Tetragonal V2CoPd9 from first principles

V2CoPd9 was built from Mn2CoPd9 (P4/mmm) by replacing Mn by V.

How was it computed?
PBEsol: plane-wave DFT (VASP), gave the structure
PET-OMat-S: machine-learned potential, relaxed for itself
r2SCAN: meta-GGA DFT (Quantum ESPRESSO), at the PBEsol geometry

Computing times, on virtual CPUs of a shared Intel Xeon server
Method | k-points | One run
PBEsol (VASP) | 9×9×3 | not given
r2SCAN (Quantum ESPRESSO) | 9×9×3 | 24 min on 16 CPUs
PET-OMat-S | n/a | under 1 s on 1 CPU
One run is the wall time to compute the 12-atom cell from scratch, at fixed geometry with those k-points, plus any analysis of its bands, orbitals and charges, which differs between methods.

The density of states is a broadened average over interpolated bands, and can be 20% or more from the value at the Fermi level itself. The spins were started parallel, and another order may lie lower.

What does the calculation predict?
Property | PBEsol | PET-OMat-S | r2SCAN
Formation energy (eV/atom) | −0.149 | −0.157 | n/a
Spin moment per atom (μB) | 0.34 | n/a | 0.44
Volume per atom (Å³) | 13.97 | 14.64 | n/a
Bulk modulus (GPa) | n/a | 165 | n/a
Density of states within 0.4 eV of E_F (states/eV per atom) | 1.23 | n/a | 0.97

It has no band gap in PBEsol, and the states at the Fermi level are mainly Pd d, V d and Co d.

What is known of its stability?
At 0 K, PET-OMat-S finds no imaginary vibration in a supercell of 48 atoms.

Where are the atoms?
data_V2CoPd9
_symmetry_space_group_name_H-M 'P4/mmm'
_symmetry_Int_Tables_number 123
_cell_length_a 3.816
_cell_length_b 3.816
_cell_length_c 11.51
_cell_angle_alpha 90
_cell_angle_beta 90
_cell_angle_gamma 90
loop_
_atom_site_label
_atom_site_fract_x
_atom_site_fract_y
_atom_site_fract_z
V1 0 0 0.3275
Co1 0 0 0
Pd1 0.5 0.5 0
Pd2 0 0.5 0.5
Pd3 0.5 0.5 0.3347
Pd4 0 0.5 0.1688